Relaxed structures: YCu3P2

Superlattices of YCu3P2 and YCu3As2 were built with (0001) interfaces. Each has n planes of P and then n of As, and n was varied. Indices refer to the conventional cell of the ordered crystal (P-3m1). Each stands free: its atoms and lattice relaxed, so the two kinds of layer share one in-plane lattice. The two pure crystals are given unstrained, in the same structure.

YCu3P2 (P-3m1), relaxed in LDA (VASP):
{"group": "P-3m1", "cell": {"a": 3.898, "c": 6.427}, "sites": [["Cu", "1b", 0, 0, 0.5], ["Cu", "2d", "1/3", "2/3", 0.3368], ["P", "2d", "1/3", "2/3", 0.7407], ["Y", "1a", 0, 0, 0]]}

YCu3P2 (P-3m1), relaxed in SCAN+rVV10 (VASP):
{"group": "P-3m1", "cell": {"a": 3.929, "c": 6.557}, "sites": [["Cu", "1b", 0, 0, 0.5], ["Cu", "2d", "1/3", "2/3", 0.3387], ["P", "2d", "1/3", "2/3", 0.7404], ["Y", "1a", 0, 0, 0]]}

YCu3AsP (P3m1), 1 + 1 superlattice, unstable to distortion according to a learned potential, relaxed in PBEsol (Quantum ESPRESSO):
{"group": "P3m1", "cell": {"a": 3.994, "c": 6.548}, "sites": [["As", "1a", 0, 0, 0.7545], ["Cu", "1a", 0, 0, 0.3326], ["Cu", "1b", "1/3", "2/3", 0.4915], ["Cu", "1c", "2/3", "1/3", 0.6444], ["P", "1c", "2/3", "1/3", 0.2666], ["Y", "1b", "1/3", "2/3", 0.0104]]}

YCu3AsP (P3m1), 1 + 1 superlattice, unstable to distortion according to a learned potential, relaxed in LDA (VASP):
{"group": "P3m1", "cell": {"a": 3.96, "c": 6.501}, "sites": [["As", "1a", 0, 0, 0.7533], ["Cu", "1a", 0, 0, 0.334], ["Cu", "1b", "1/3", "2/3", 0.492], ["Cu", "1c", "2/3", "1/3", 0.6444], ["P", "1c", "2/3", "1/3", 0.2663], ["Y", "1b", "1/3", "2/3", 0.01]]}

YCu3AsP (P-3m1), 2 + 2 superlattice, unstable to distortion according to a learned potential, relaxed in PBEsol (Quantum ESPRESSO):
{"group": "P-3m1", "cell": {"a": 3.994, "c": 13.099}, "sites": [["As", "2d", "1/3", "2/3", 0.6282], ["Cu", "2c", 0, 0, 0.2412], ["Cu", "2d", "1/3", "2/3", 0.3165], ["Cu", "2d", "1/3", "2/3", 0.8391], ["P", "2d", "1/3", "2/3", 0.1278], ["Y", "1a", 0, 0, 0], ["Y", "1b", 0, 0, 0.5]]}

YCu3AsP (P-3m1), 2 + 2 superlattice, unstable to distortion according to a learned potential, relaxed in LDA (VASP):
{"group": "P-3m1", "cell": {"a": 3.96, "c": 13.006}, "sites": [["As", "2d", "1/3", "2/3", 0.6285], ["Cu", "2c", 0, 0, 0.2417], ["Cu", "2d", "1/3", "2/3", 0.3169], ["Cu", "2d", "1/3", "2/3", 0.8383], ["P", "2d", "1/3", "2/3", 0.128], ["Y", "1a", 0, 0, 0], ["Y", "1b", 0, 0, 0.5]]}

YCu3AsP (P-3m1), 2 + 2 superlattice, unstable to distortion according to a learned potential, relaxed in SCAN+rVV10 (VASP):
{"group": "P-3m1", "cell": {"a": 3.99, "c": 13.162}, "sites": [["As", "2d", "1/3", "2/3", 0.6299], ["Cu", "2c", 0, 0, 0.2423], ["Cu", "2d", "1/3", "2/3", 0.3151], ["Cu", "2d", "1/3", "2/3", 0.8358], ["P", "2d", "1/3", "2/3", 0.1273], ["Y", "1a", 0, 0, 0], ["Y", "1b", 0, 0, 0.5]]}

YCu3As2 (P-3m1), unstable to distortion according to a learned potential, relaxed in PBEsol (Quantum ESPRESSO):
{"group": "P-3m1", "cell": {"a": 4.065, "c": 6.599}, "sites": [["As", "2d", "1/3", "2/3", 0.7475], ["Cu", "1b", 0, 0, 0.5], ["Cu", "2d", "1/3", "2/3", 0.3502], ["Y", "1a", 0, 0, 0]]}

YCu3As2 (P-3m1), unstable to distortion according to a learned potential, relaxed in LDA (VASP):
{"group": "P-3m1", "cell": {"a": 4.025, "c": 6.555}, "sites": [["As", "2d", "1/3", "2/3", 0.7467], ["Cu", "1b", 0, 0, 0.5], ["Cu", "2d", "1/3", "2/3", 0.3503], ["Y", "1a", 0, 0, 0]]}

YCu3As2 (P-3m1), unstable to distortion according to a learned potential, relaxed in SCAN+rVV10 (VASP):
{"group": "P-3m1", "cell": {"a": 4.058, "c": 6.65}, "sites": [["As", "2d", "1/3", "2/3", 0.7445], ["Cu", "1b", 0, 0, 0.5], ["Cu", "2d", "1/3", "2/3", 0.3527], ["Y", "1a", 0, 0, 0]]}
